Crystal record: Mg2Hg2SSe2Te (C2)

Mg2Hg2SSe2Te was built from Hg4SSe2Te (I-42m) by replacing 50% of the Hg by Mg in an ordered pattern.

We optimised the atoms and lattice with plane-wave r2SCAN in our DFT code, keeping the symmetry. For comparison we relaxed it with the hybrid HSE06 (VASP) and PBEsol (our DFT code).

Computing times, on virtual CPUs of a shared AMD EPYC server
Method | k-points | One run
r2SCAN (our DFT code) | 5×5×5 | 2 min on 1 CPU
r2SCAN (VASP) | 5×5×5 | not given
PBEsol (our DFT code) | 5×5×5 | 78 s on 1 CPU
r2SCAN+rVV10 (VASP) | 5×5×5 | not given
mTASK (VASP) | 5×5×5 | not given
HSE06 (VASP) | 3×3×3 | not given
sX-LDA (VASP) | 3×3×3 | not given
One run is the wall time to compute the 8-atom cell from scratch, at fixed geometry with those k-points, plus any analysis of its bands, orbitals and charges, which differs between methods. Semilocal runs correct the energies, forces and stresses of HSE06 (VASP) and sX-LDA (VASP) for a coarse k-mesh, and a single run's time leaves them out.

Spin-orbit coupling is left out of the properties listed below, though the crystal holds Hg and Te. The formation energy's elemental references include the S8 molecule. The HSE06 k-mesh is coarse, which can put its gap about 0.1 eV off.

data_Mg2Hg2SSe2Te
_symmetry_space_group_name_H-M 'C2'
_symmetry_Int_Tables_number 5
_cell_length_a 13.657
_cell_length_b 6.09
_cell_length_c 6.089
_cell_angle_alpha 90
_cell_angle_beta 116.19
_cell_angle_gamma 90
loop_
_atom_site_label
_atom_site_fract_x
_atom_site_fract_y
_atom_site_fract_z
S1 0 0.4847 0.5
Se1 0.2508 0.4948 0.2636
Te1 0 0.0194 0
Mg1 0.1295 0.272 0.4084
Hg1 0.3767 0.2311 0.1322

Property | r2SCAN | HSE06 | PBEsol
Band gap (eV) | 1.19 | 1.62 | 0.71
Formation energy (eV/atom) | −0.804 | −0.798 | −0.661
Volume per atom (Å³) | 28.40 | 28.37 | 27.91
Bulk modulus (GPa) | n/a | n/a | 47
Harmonic-mean electron mass (m_e) | 0.144 | 0.148 | 0.098
Harmonic-mean hole mass (m_e) | 0.31 | 0.33 | 0.22

In r2SCAN the gap is direct; the valence edge is mainly Se p and Te p. mTASK in the program VASP disagrees on the band gap, giving 2.16 eV.

At 0 K, r2SCAN finds no imaginary vibration at the zone centre. Its r2SCAN energy of mixing from Hg4SSe2Te and Mg4SSe2Te in the I-42m structure is +8 meV/atom.